Tetragonal MgZrSn from first principles

The starting structure is a calculated one from the Alexandria database (agm003609844).

The geometry is from r2SCAN (our DFT code, 500 eV cutoff) under symmetry constraints. Single-point runs followed with the hybrid HSE06 (our DFT code). Values from PBEsol (our DFT code) and the machine-learned potential MACE-MPA-0 follow a separate relaxation.

Computing times, on virtual CPUs of a shared Intel Xeon server
Method | k-points | One run
r2SCAN (our DFT code) | 8×8×5 | 46 s on 1 CPU
r2SCAN (VASP) | 8×8×5 | not given
PBEsol (our DFT code) | 8×8×5 | 41 s on 1 CPU
r2SCAN+rVV10 (our DFT code) | 8×8×5 | 38 s on 1 CPU
TM (VASP) | 8×8×5 | not given
HSE06 (our DFT code) | 8×8×5 | 68 s on 6 CPUs
HSE12 (our DFT code) | 8×8×5 | 56 s on 6 CPUs
MACE-MPA-0 | n/a | under 1 s on 1 CPU
One run is the wall time to compute the 6-atom cell from scratch, at fixed geometry with those k-points, plus any analysis of its bands, orbitals and charges, which differs between methods.

HSE06 tends to make a metal's bands too wide and its moments too large, so a GGA is often nearer to measurement. The density of states is a broadened average over interpolated bands, and can be 20% or more from the value at the Fermi level itself.

Formation energy (eV/atom): r2SCAN gives −0.370, PBEsol gives −0.366, MACE-MPA-0 gives −0.334
Volume per atom (Å³): r2SCAN gives 22.17, PBEsol gives 21.66, MACE-MPA-0 gives 22.27
Bulk modulus (GPa): PBEsol gives 84, MACE-MPA-0 gives 91
Density of states at E_F (states/eV per atom): r2SCAN gives 0.44, HSE06 gives 0.37, PBEsol gives 0.48
Shear modulus (GPa): PBEsol gives 36, MACE-MPA-0 gives 40
Highest phonon at Γ (cm⁻¹): PBEsol gives 311, MACE-MPA-0 gives 292

It has no band gap in r2SCAN, and the states at the Fermi level are mainly Zr d. It has none in HSE06 or HSE12 either.

At 0 K, PBEsol finds no imaginary vibration at the zone centre.

The crystal is tetragonal (P4/nmm). Its primitive cell in JSON:
{"lattice_angstrom": [[4.1327, 0.0, 0.0], [0.0, 4.1327, 0.0], [0.0, 0.0, 7.79]], "species": ["Mg", "Mg", "Zr", "Zr", "Sn", "Sn"], "fractional": [[0.0, 0.0, 0.0], [0.5, 0.5, 0.0], [0.5, 0.0, 0.3545], [0.0, 0.5, 0.6455], [0.5, 0.0, 0.7278], [0.0, 0.5, 0.2722]]}